Relaxed structures: LaAs3O9

One point defect at a time was put into LaAs3O9: O vacancy (site 1 of 5); O vacancy (site 5 of 5). The perfect cell has 26 atoms. Its lattice was held, and the atoms relaxed.

A neutral O vacancy (site 1 of 5) in LaAs3O9 (C2221), 26-atom cell, relaxed in PBEsol (Quantum ESPRESSO):
25
Lattice="4.5182 -5.8717 0 4.5182 5.8717 0 0 0 7.6705" pbc="T T T"
La 7.948 -0.128 0.011
As 2.411 0.162 0.054
As 4.451 1.801 0.246
O 6.188 -1.867 0.32
O 3.364 -1.29 0.569
O 1.31 0.297 1.355
O 4.361 1.316 1.988
O 7.761 0.35 2.446
O 5.717 -1.175 3.341
O 4.563 3.825 3.378
As 4.364 2.182 3.539
O 2.928 -1.435 3.584
As 6.819 0.12 3.828
La 1.143 0.091 3.863
O 4.693 -3.618 4.14
As 4.372 -1.988 4.203
O 5.876 1.545 4.284
O 3.069 1.556 4.393
O 7.791 -0.202 5.175
O 4.575 -1.276 5.817
O 1.462 -0.148 6.343
O 4.146 -3.745 7.266
As 4.659 -2.16 7.382
O 5.811 0.994 7.358
O 4.379 3.455 7.669

A neutral O vacancy (site 5 of 5) in LaAs3O9 (C2221), 26-atom cell, relaxed in PBEsol (Quantum ESPRESSO):
25
Lattice="4.5182 -5.8717 0 4.5182 5.8717 0 0 0 7.6705" pbc="T T T"
As 2.291 0.021 0.008
O 6.127 -1.522 0.243
As 4.745 2.033 0.41
O 3.312 -1.34 0.524
O 4.498 3.685 0.502
O 1.317 0.319 1.358
O 4.535 1.256 1.967
O 7.777 0.146 2.479
O 5.631 -1.31 3.291
O 2.753 -1.535 3.544
As 4.369 2.266 3.531
As 6.752 -0.014 3.827
La 1.12 0.189 3.848
As 4.235 -2.016 4.148
O 2.995 1.449 4.128
O 4.516 -3.659 4.177
O 5.805 1.344 4.341
O 7.778 -0.463 5.114
O 4.437 -1.243 5.739
O 1.315 -0.286 6.328
O 4.435 -3.721 7.244
O 3.338 1.348 7.173
As 4.683 -2.08 7.304
O 6.15 1.47 7.375
La 7.981 -0.045 7.645
